Computed properties of W2Ta2S3Te5 (P3m1)

W2Ta2S3Te5 was built from W2Mo2S3Se5 (P3m1; itself made from WSe2 by substitution) by replacing Mo by Ta, then replacing Se by Te.

How was it computed?
The DFT code relaxed the cell in rVV10, with the DFT code's soft PAW datasets, plane waves to 420 eV, Gaussian smearing of 0.1 eV.

Computing times, on virtual CPUs of a shared Intel Xeon (Granite Rapids) server
Method | k-points | One run
rVV10 | 11×11×1 | 2.1 min on 1 CPU
r2SCAN | 11×11×1 | 81 s on 1 CPU
One run is the wall time to compute the 12-atom cell from scratch, at fixed geometry with those k-points, plus any analysis of its bands, orbitals and charges, which differs between methods.

The density of states is a broadened average over interpolated bands, and can be 20% or more from the value at the Fermi level itself. The formation energy's elemental references include the S8 molecule. The geometry comes from the rVV10 functional, which tends to make lattice constants too large, by up to about 3%.

Where are the atoms?
data_W2Ta2S3Te5
_symmetry_space_group_name_H-M 'P3m1'
_symmetry_Int_Tables_number 156
_cell_length_a 3.5
_cell_length_b 3.5
_cell_length_c 27.204
_cell_angle_alpha 90
_cell_angle_beta 90
_cell_angle_gamma 120
loop_
_atom_site_label
_atom_site_fract_x
_atom_site_fract_y
_atom_site_fract_z
S1 0 0 0.4259
S2 0 0 0.3158
S3 0.3333 0.6667 0.0695
Te1 0.3333 0.6667 0.1958
Te2 0 0 0.9519
Te3 0.3333 0.6667 0.6882
Te4 0 0 0.8143
Te5 0.3333 0.6667 0.5449
Ta1 0 0 0.1231
Ta2 0 0 0.6167
W1 0.3333 0.6667 0.3709
W2 0.3333 0.6667 0.883

What does the calculation predict?
Property | rVV10
Formation energy (eV/atom) | −0.364
Volume per atom (Å³) | 24.05
Density of states within 0.4 eV of E_F (states/eV per atom) | 0.53

It has no band gap in rVV10, and the states at the Fermi level are mainly Ta d and Te p.